Computed properties of Pb4Sn2Se4TeS (Amm2)

This crystal was modelled from Pb2SnSe2Te (I4mm; itself made from PbSe by substitution) by replacing 50% of the Te by S in an ordered pattern.

We optimised the atoms and lattice with plane-wave PBEsol in VASP, keeping the symmetry. We then ran LAK (VASP) on the result. For comparison we relaxed it with the machine-learned potential MACE-MPA-0.

Computing times, on virtual CPUs of a shared server
Method | k-points | One run
PBEsol (VASP) | 5×5×5 | 4.7 min on 2 CPUs
LAK (VASP) | 5×5×5 | 6.6 min on 2 CPUs
MACE-MPA-0 | n/a | under 1 s on 1 CPU
One run is the wall time to compute the 12-atom cell from scratch, at fixed geometry with those k-points, plus any analysis of its bands, orbitals and charges, which differs between methods.

Spin-orbit coupling is left out of the properties listed below, though the crystal holds Pb and Te. The formation energy's elemental references include the S8 molecule.

The crystal is orthorhombic, Amm2 (No. 38), with a = 6.097 Å, b = 6.097 Å, c = 18.283 Å. Its sites are Se 2b (1/2, 0, 0.3348), 2a (0, 0, 0.8304), 2a (0, 0, 0.1670), 2b (1/2, 0, 0.6655); Sn 2a (0, 0, 0.3432), 2b (1/2, 0, 0.8269); S 2a (0, 0, 0.4932); Te 2b (1/2, 0, 0.9953); Pb 2a (0, 0, 0.0035), 2b (1/2, 0, 0.5007), 2b (1/2, 0, 0.1730), 2a (0, 0, 0.6666).

At 0 K, MACE-MPA-0 finds it unstable, with imaginary vibration at the zone centre (down to 63i cm⁻¹). Its PBEsol energy of mixing from Pb2SnSe2Te and Pb2SnSe2S in the I4mm structure is +11 meV/atom.

Method | Band gap (eV) | Formation energy (eV/atom) | Volume per atom (Å³)
PBEsol | 0.06 | −0.452 | 28.32
MACE-MPA-0 | n/a | −0.476 | 30.14
LAK | 0.25 | n/a | n/a

The PBEsol gap is so narrow that the bands may be crossed or inverted.